Tetragonal V2WAl from first principles

V2WAl was modelled from V2MoAl (P42/mmc) by replacing Mo by W.

Method
r2SCAN: meta-GGA DFT (VASP), gave the structure
PBEsol: plane-wave DFT (GPAW), relaxed for itself
PET-OMat-S: machine-learned potential, relaxed for itself
LAK: meta-GGA DFT (VASP), relaxed for itself

Computing times, on virtual CPUs of a shared Intel Xeon server
Method | k-points | One run
r2SCAN (VASP) | 7×7×7 | not given
PBEsol (GPAW) | 7×7×7 | 2.3 min on 2 CPUs
LAK (VASP) | 7×7×7 | not given
PET-OMat-S | n/a | under 1 s on 1 CPU
One run is the wall time to compute the 8-atom cell from scratch, at fixed geometry with those k-points, plus any analysis of its bands, orbitals and charges, which differs between methods.

Optical values are for the mean permittivity over polarisations, from direct transitions, broadened by 0.1 eV or more, and lack excitons, local fields and phonons. They have a k-mesh of their own (14×14×14), which can leave them a few per cent off. Free electrons have Gaussian fillings of 0.2 eV here, and an assumed damping of 0.1 eV. In tests on known metals, the reflectance of orange or red light was typically 5 points off, but up to 30 in coloured ones such as copper and gold. In tests on known crystals, the index and extinction at 193 nm were typically 0.1 off, and at times 0.6. The density of states is a broadened average over interpolated bands, and can be 20% or more from the value at the Fermi level itself.

Structure
data_V2WAl
_symmetry_space_group_name_H-M 'P42/mmc'
_symmetry_Int_Tables_number 131
_cell_length_a 4.765
_cell_length_b 4.765
_cell_length_c 5.054
_cell_angle_alpha 90
_cell_angle_beta 90
_cell_angle_gamma 90
loop_
_atom_site_label
_atom_site_fract_x
_atom_site_fract_y
_atom_site_fract_z
Al1 0 0.5 0
V1 0.2614 0 0
W1 0.5 0.5 0.25

Stability
At 0 K, PET-OMat-S finds no imaginary vibration in a supercell of 64 atoms.

Properties
Formation energy (eV/atom): r2SCAN gives −0.154, PBEsol gives −0.118, PET-OMat-S gives −0.118, LAK gives −0.157
Volume per atom (Å³): r2SCAN gives 14.34, PBEsol gives 14.17, PET-OMat-S gives 14.54, LAK gives 14.79
Reflectance at 589 nm (%): r2SCAN gives 56.8, PBEsol gives 54.6
Refractive index at 589 nm: r2SCAN gives 3.88, PBEsol gives 3.65
Extinction coefficient at 193 nm: r2SCAN gives 2.25, PBEsol gives 2.02
Bulk modulus (GPa): PET-OMat-S gives 178
Density of states at E_F (states/eV per atom): r2SCAN gives 1.01, PBEsol gives 1.14, LAK gives 1.03

It has no band gap in r2SCAN, and the states at the Fermi level are mainly V d.